Relaxed structures: InAl2BN4

A uniaxial stress strained InAl2BN4 along [001]. Positive strain is tensile. The atoms and the rest of the lattice relaxed, so that the only stress is the imposed one.

InAl2BN4 (P-42m), +1.2% uniaxial strain along [001], relaxed in r2SCAN (VASP):
{"group": "P-42m", "cell": {"a": 4.365, "c": 4.324}, "sites": [["Al", "2e", 0, 0.5, 0], ["B", "1b", 0.5, 0.5, 0.5], ["In", "1c", 0, 0, 0.5], ["N", "4n", 0.2913, 0.2913, 0.2555]]}

InAl2BN4 (P-42m), +1.2% uniaxial strain along [001], relaxed in PBEsol (VASP):
{"group": "P-42m", "cell": {"a": 4.359, "c": 4.322}, "sites": [["Al", "2e", 0, 0.5, 0], ["B", "1b", 0.5, 0.5, 0.5], ["In", "1c", 0, 0, 0.5], ["N", "4n", 0.2927, 0.2927, 0.2576]]}

InAl2BN4 (P-42m), +2.4% uniaxial strain along [001], relaxed in r2SCAN (VASP):
{"group": "P-42m", "cell": {"a": 4.349, "c": 4.376}, "sites": [["Al", "2e", 0, 0.5, 0], ["B", "1b", 0.5, 0.5, 0.5], ["In", "1c", 0, 0, 0.5], ["N", "4n", 0.2914, 0.2914, 0.2556]]}

InAl2BN4 (P-42m), +2.4% uniaxial strain along [001], relaxed in PBEsol (VASP):
{"group": "P-42m", "cell": {"a": 4.344, "c": 4.373}, "sites": [["Al", "2e", 0, 0.5, 0], ["B", "1b", 0.5, 0.5, 0.5], ["In", "1c", 0, 0, 0.5], ["N", "4n", 0.2928, 0.2928, 0.2577]]}

InAl2BN4 (P-42m), +3.6% uniaxial strain along [001], relaxed in r2SCAN (VASP):
{"group": "P-42m", "cell": {"a": 4.335, "c": 4.427}, "sites": [["Al", "2e", 0, 0.5, 0], ["B", "1b", 0.5, 0.5, 0.5], ["In", "1c", 0, 0, 0.5], ["N", "4n", 0.2914, 0.2914, 0.2556]]}

InAl2BN4 (P-42m), +3.6% uniaxial strain along [001], relaxed in PBEsol (VASP):
{"group": "P-42m", "cell": {"a": 4.329, "c": 4.425}, "sites": [["Al", "2e", 0, 0.5, 0], ["B", "1b", 0.5, 0.5, 0.5], ["In", "1c", 0, 0, 0.5], ["N", "4n", 0.2929, 0.2929, 0.2578]]}

InAl2BN4 (P-42m), +3.6% uniaxial strain along [001], other dimensions held, relaxed in r2SCAN (VASP):
{"group": "P-42m", "cell": {"a": 4.381, "c": 4.427}, "sites": [["Al", "2e", 0, 0.5, 0], ["B", "1b", 0.5, 0.5, 0.5], ["In", "1c", 0, 0, 0.5], ["N", "4n", 0.291, 0.291, 0.2556]]}

InAl2BN4 (P-42m), +3.6% uniaxial strain along [001], other dimensions held, relaxed in PBEsol (VASP):
{"group": "P-42m", "cell": {"a": 4.376, "c": 4.425}, "sites": [["Al", "2e", 0, 0.5, 0], ["B", "1b", 0.5, 0.5, 0.5], ["In", "1c", 0, 0, 0.5], ["N", "4n", 0.2925, 0.2925, 0.2578]]}
